Relaxed structures: Cd2Al2SiGeO8F2

A uniaxial stress strained Cd2Al2SiGeO8F2 along [010]. Positive strain is tensile. Indices refer to the conventional cell of the ordered crystal (C2). The atoms and the rest of the lattice relaxed, so that the only stress is the imposed one.

Cd2Al2SiGeO8F2 (C2), -0.8% uniaxial strain along [010], relaxed in HSE06:
{"group": "C2", "cell": {"a": 6.452, "b": 8.53, "c": 7.062, "beta": 115.63}, "sites": [["Al", "4c", 0.002, 0.0018, 0.7548], ["Cd", "2a", 0, 0.6618, 0], ["Cd", "2b", 0, 0.3392, 0.5], ["F", "2a", 0, 0.9319, 0], ["F", "2b", 0, 0.0656, 0.5], ["Ge", "2b", 0, 0.6903, 0.5], ["O", "4c", 0.1026, 0.2043, 0.8677], ["O", "4c", 0.1115, 0.8, 0.3563], ["O", "4c", 0.1972, 0.4327, 0.158], ["O", "4c", 0.2002, 0.56, 0.6713], ["Si", "2a", 0, 0.3136, 0]]}

Cd2Al2SiGeO8F2 (C2), -0.8% uniaxial strain along [010], relaxed in PBEsol:
{"group": "C2", "cell": {"a": 6.424, "b": 8.55, "c": 7.041, "beta": 115.42}, "sites": [["Al", "4c", 0.0023, 0.002, 0.7547], ["Cd", "2a", 0, 0.6604, 0], ["Cd", "2b", 0, 0.3408, 0.5], ["F", "2a", 0, 0.9305, 0], ["F", "2b", 0, 0.0666, 0.5], ["Ge", "2b", 0, 0.6909, 0.5], ["O", "4c", 0.1064, 0.2035, 0.8683], ["O", "4c", 0.1158, 0.8008, 0.3566], ["O", "4c", 0.197, 0.4317, 0.1621], ["O", "4c", 0.1992, 0.5609, 0.6769], ["Si", "2a", 0, 0.3129, 0]]}

Cd2Al2SiGeO8F2 (C2), -0.8% uniaxial strain along [010], relaxed in r2SCAN:
{"group": "C2", "cell": {"a": 6.438, "b": 8.534, "c": 7.017, "beta": 115.35}, "sites": [["Al", "4c", 0.0023, 0.0019, 0.7547], ["Cd", "2a", 0, 0.6623, 0], ["Cd", "2b", 0, 0.3387, 0.5], ["F", "2a", 0, 0.9318, 0], ["F", "2b", 0, 0.0656, 0.5], ["Ge", "2b", 0, 0.6896, 0.5], ["O", "4c", 0.1031, 0.2046, 0.8668], ["O", "4c", 0.1122, 0.7998, 0.3554], ["O", "4c", 0.1972, 0.4325, 0.16], ["O", "4c", 0.2, 0.5602, 0.6741], ["Si", "2a", 0, 0.3141, 0]]}

Cd2Al2SiGeO8F2 (C2), -1.6% uniaxial strain along [010], relaxed in HSE06:
{"group": "C2", "cell": {"a": 6.479, "b": 8.461, "c": 7.081, "beta": 115.74}, "sites": [["Al", "4c", 0.0019, 0.0018, 0.7548], ["Cd", "2a", 0, 0.6623, 0], ["Cd", "2b", 0, 0.3385, 0.5], ["F", "2a", 0, 0.9321, 0], ["F", "2b", 0, 0.0651, 0.5], ["Ge", "2b", 0, 0.6903, 0.5], ["O", "4c", 0.1017, 0.205, 0.867], ["O", "4c", 0.1108, 0.7993, 0.3556], ["O", "4c", 0.1977, 0.4333, 0.1576], ["O", "4c", 0.2007, 0.5596, 0.671], ["Si", "2a", 0, 0.3138, 0]]}

Cd2Al2SiGeO8F2 (C2), -1.6% uniaxial strain along [010], relaxed in PBEsol:
{"group": "C2", "cell": {"a": 6.45, "b": 8.481, "c": 7.06, "beta": 115.54}, "sites": [["Al", "4c", 0.0021, 0.002, 0.7547], ["Cd", "2a", 0, 0.6609, 0], ["Cd", "2b", 0, 0.3401, 0.5], ["F", "2a", 0, 0.9308, 0], ["F", "2b", 0, 0.0661, 0.5], ["Ge", "2b", 0, 0.691, 0.5], ["O", "4c", 0.1056, 0.2042, 0.8676], ["O", "4c", 0.1153, 0.8, 0.356], ["O", "4c", 0.1975, 0.4322, 0.1618], ["O", "4c", 0.1997, 0.5606, 0.6766], ["Si", "2a", 0, 0.3131, 0]]}

Cd2Al2SiGeO8F2 (C2), -1.6% uniaxial strain along [010], relaxed in r2SCAN:
{"group": "C2", "cell": {"a": 6.462, "b": 8.465, "c": 7.036, "beta": 115.45}, "sites": [["Al", "4c", 0.0021, 0.0019, 0.7547], ["Cd", "2a", 0, 0.6626, 0], ["Cd", "2b", 0, 0.3381, 0.5], ["F", "2a", 0, 0.9321, 0], ["F", "2b", 0, 0.0651, 0.5], ["Ge", "2b", 0, 0.6897, 0.5], ["O", "4c", 0.1024, 0.2051, 0.8662], ["O", "4c", 0.1118, 0.7991, 0.3548], ["O", "4c", 0.1976, 0.4329, 0.1596], ["O", "4c", 0.2005, 0.56, 0.6739], ["Si", "2a", 0, 0.3143, 0]]}

Cd2Al2SiGeO8F2 (C2), -2.4% uniaxial strain along [010], relaxed in HSE06:
{"group": "C2", "cell": {"a": 6.506, "b": 8.393, "c": 7.101, "beta": 115.86}, "sites": [["Al", "4c", 0.0018, 0.0018, 0.7549], ["Cd", "2a", 0, 0.6627, 0], ["Cd", "2b", 0, 0.3378, 0.5], ["F", "2a", 0, 0.9324, 0], ["F", "2b", 0, 0.0646, 0.5], ["Ge", "2b", 0, 0.6904, 0.5], ["O", "4c", 0.1008, 0.2056, 0.8664], ["O", "4c", 0.1102, 0.7985, 0.3548], ["O", "4c", 0.1981, 0.4338, 0.1572], ["O", "4c", 0.2012, 0.5593, 0.6706], ["Si", "2a", 0, 0.314, 0]]}

Cd2Al2SiGeO8F2 (C2), -2.4% uniaxial strain along [010], relaxed in PBEsol:
{"group": "C2", "cell": {"a": 6.475, "b": 8.412, "c": 7.081, "beta": 115.66}, "sites": [["Al", "4c", 0.002, 0.002, 0.7547], ["Cd", "2a", 0, 0.6613, 0], ["Cd", "2b", 0, 0.3395, 0.5], ["F", "2a", 0, 0.9312, 0], ["F", "2b", 0, 0.0655, 0.5], ["Ge", "2b", 0, 0.6911, 0.5], ["O", "4c", 0.105, 0.2049, 0.8671], ["O", "4c", 0.1148, 0.7992, 0.3553], ["O", "4c", 0.198, 0.4326, 0.1615], ["O", "4c", 0.2002, 0.5604, 0.6764], ["Si", "2a", 0, 0.3133, 0]]}

Cd2Al2SiGeO8F2 (C2), -2.4% uniaxial strain along [010], relaxed in r2SCAN:
{"group": "C2", "cell": {"a": 6.486, "b": 8.396, "c": 7.057, "beta": 115.55}, "sites": [["Al", "4c", 0.002, 0.0019, 0.7547], ["Cd", "2a", 0, 0.663, 0], ["Cd", "2b", 0, 0.3376, 0.5], ["F", "2a", 0, 0.9325, 0], ["F", "2b", 0, 0.0645, 0.5], ["Ge", "2b", 0, 0.6898, 0.5], ["O", "4c", 0.1018, 0.2057, 0.8657], ["O", "4c", 0.1114, 0.7984, 0.3542], ["O", "4c", 0.1981, 0.4333, 0.1594], ["O", "4c", 0.201, 0.5598, 0.6737], ["Si", "2a", 0, 0.3144, 0]]}

Cd2Al2SiGeO8F2 (C2), -2.4% uniaxial strain along [010], other dimensions held, relaxed in HSE06:
{"group": "C2", "cell": {"a": 6.427, "b": 8.393, "c": 7.044, "beta": 115.52}, "sites": [["Al", "4c", 0.0018, 0.0018, 0.7548], ["Cd", "2a", 0, 0.6615, 0], ["Cd", "2b", 0, 0.3392, 0.5], ["F", "2a", 0, 0.9318, 0], ["F", "2b", 0, 0.0651, 0.5], ["Ge", "2b", 0, 0.6911, 0.5], ["O", "4c", 0.1043, 0.2045, 0.8674], ["O", "4c", 0.1135, 0.7996, 0.356], ["O", "4c", 0.1975, 0.432, 0.1606], ["O", "4c", 0.2002, 0.5611, 0.6747], ["Si", "2a", 0, 0.313, 0]]}

Cd2Al2SiGeO8F2 (C2), -2.4% uniaxial strain along [010], other dimensions held, relaxed in PBEsol:
{"group": "C2", "cell": {"a": 6.399, "b": 8.412, "c": 7.022, "beta": 115.31}, "sites": [["Al", "4c", 0.002, 0.002, 0.7546], ["Cd", "2a", 0, 0.66, 0], ["Cd", "2b", 0, 0.3409, 0.5], ["F", "2a", 0, 0.9305, 0], ["F", "2b", 0, 0.0661, 0.5], ["Ge", "2b", 0, 0.6917, 0.5], ["O", "4c", 0.108, 0.2039, 0.8678], ["O", "4c", 0.1176, 0.8003, 0.3561], ["O", "4c", 0.1974, 0.4311, 0.1648], ["O", "4c", 0.1992, 0.562, 0.6802], ["Si", "2a", 0, 0.3125, 0]]}

Cd2Al2SiGeO8F2 (C2), -2.4% uniaxial strain along [010], other dimensions held, relaxed in r2SCAN:
{"group": "C2", "cell": {"a": 6.416, "b": 8.396, "c": 6.998, "beta": 115.25}, "sites": [["Al", "4c", 0.002, 0.0019, 0.7546], ["Cd", "2a", 0, 0.6618, 0], ["Cd", "2b", 0, 0.3388, 0.5], ["F", "2a", 0, 0.9318, 0], ["F", "2b", 0, 0.0651, 0.5], ["Ge", "2b", 0, 0.6904, 0.5], ["O", "4c", 0.1046, 0.2049, 0.8664], ["O", "4c", 0.1141, 0.7994, 0.3551], ["O", "4c", 0.1975, 0.4319, 0.1625], ["O", "4c", 0.2001, 0.5612, 0.6774], ["Si", "2a", 0, 0.3136, 0]]}
